Relaxed structures: Hf4GaC2Te

In Hf4GaC2Te, a fraction x of the Ga atoms was replaced by In. Every composition used one cell of 16 atoms with 2 of these sites, and the atoms and the lattice relaxed.

Hf4GaC2Te (Amm2), relaxed in r2SCAN (VASP):
{"group": "Amm2", "cell": {"a": 13.506, "b": 3.387, "c": 5.876}, "sites": [["C", "4c", 0.2515, 0, 0.6667], ["Ga", "2a", 0, 0, 0.0003], ["Hf", "4c", 0.1624, 0, 0.3333], ["Hf", "4c", 0.3402, 0, 0.0001], ["Te", "2b", 0.5, 0, 0.3329]]}

Hf4GaC2Te (Amm2), relaxed in PBEsol (VASP):
{"group": "Amm2", "cell": {"a": 13.478, "b": 3.355, "c": 5.823}, "sites": [["C", "4c", 0.2512, 0, 0.6667], ["Ga", "2a", 0, 0, 0.0005], ["Hf", "4c", 0.1626, 0, 0.3334], ["Hf", "4c", 0.3405, 0, 0], ["Te", "2b", 0.5, 0, 0.3327]]}

Hf8InGaC4Te2 (Imm2), relaxed in PBEsol (VASP):
{"group": "Imm2", "cell": {"a": 3.364, "b": 27.398, "c": 5.838}, "sites": [["C", "4d", 0, 0.1282, 0.6661], ["C", "4d", 0, 0.3725, 0.6674], ["Ga", "2b", 0, 0.5, 0.004], ["Hf", "4d", 0, 0.0842, 0.336], ["Hf", "4d", 0, 0.1715, 0.0011], ["Hf", "4d", 0, 0.3283, 0.999], ["Hf", "4d", 0, 0.4147, 0.3309], ["In", "2a", 0, 0, 0.9962], ["Te", "4d", 0, 0.2502, 0.3328]]}

Hf4InC2Te (Amm2), relaxed in r2SCAN (VASP):
{"group": "Amm2", "cell": {"a": 13.933, "b": 3.407, "c": 5.906}, "sites": [["C", "4c", 0.26, 0, 0.6667], ["Hf", "4c", 0.1757, 0, 0.3333], ["Hf", "4c", 0.3456, 0, 0], ["In", "2a", 0, 0, 0.0004], ["Te", "2b", 0.5, 0, 0.333]]}

Hf4InC2Te (Amm2), relaxed in PBEsol (VASP):
{"group": "Amm2", "cell": {"a": 13.881, "b": 3.374, "c": 5.854}, "sites": [["C", "4c", 0.2594, 0, 0.6667], ["Hf", "4c", 0.1751, 0, 0.3333], ["Hf", "4c", 0.3455, 0, 0], ["In", "2a", 0, 0, 0.0006], ["Te", "2b", 0.5, 0, 0.3328]]}
